Computed properties of TlCdF2Cl (P4mm)

The starting structure is a calculated one, made by putting other elements into a structure from the Materials Project or the Crystallography Open Database and relaxing it with the learned potential PET-OMat.

How was it computed?
Our DFT code relaxed the cell in r2SCAN+rVV10, with our DFT code's soft PAW datasets, plane waves to 500 eV, Gaussian smearing of 0.02 eV. A copy was also relaxed with rVV10 (our DFT code).

Computing times, on virtual CPUs of a shared AMD EPYC server
Method | k-points | One run
r2SCAN+rVV10 (our DFT code) | 6×6×5 | 24 s on 1 CPU
r2SCAN+rVV10 (VASP) | 6×6×5 | not given
rVV10 (our DFT code) | 6×6×5 | 17 s on 1 CPU
GLLB-SC (GPAW) | 6×6×5 | not given
MN12-L (VASP) | 6×6×5 | not given
rSCAN (VASP) | 6×6×5 | not given
HSE06 (our DFT code) | 3×3×3 | 23 s on 1 CPU
DD-RSH-CAM (VASP) | 3×3×3 | not given
G0W0@r2SCAN (VASP) | 3×3×2 | not given
evGW0@r2SCAN (VASP) | 3×3×2 | not given
One run is the wall time to compute the 5-atom cell from scratch, at fixed geometry with those k-points, plus any analysis of its bands, orbitals and charges, which differs between methods. One run of DD-RSH-CAM (VASP) leaves out the run for its permittivity.

Where are the atoms?
The crystal is tetragonal (P4mm). Its primitive cell in POSCAR format:
TlCdF2Cl
1.0
3.1206 -3.1207 0.0273
-3.1206 -3.1207 -0.0273
0.0464 0 -5.3101
F Cl Cd Tl
2 1 1 1
Direct
0.9972 0.5028 0.2934
0.4972 0.0028 0.2934
0.4972 0.5028 0.8244
0.4972 0.5028 0.3472
0.9972 0.0028 0.9628

Tl has 4 Cl at 3.21 and 4 F at 2.82 Å; Cd has 2 Cl at 2.53 to 2.78 and 4 F at 2.23 Å.

What does the calculation predict?
Formation energy (eV/atom): r2SCAN+rVV10 gives −1.940, rVV10 gives −1.818
Bulk modulus (GPa): rVV10 gives 42
Shear modulus (GPa): rVV10 gives 11

What is known of its stability?
At 0 K, rVV10 finds no imaginary vibration at the zone centre.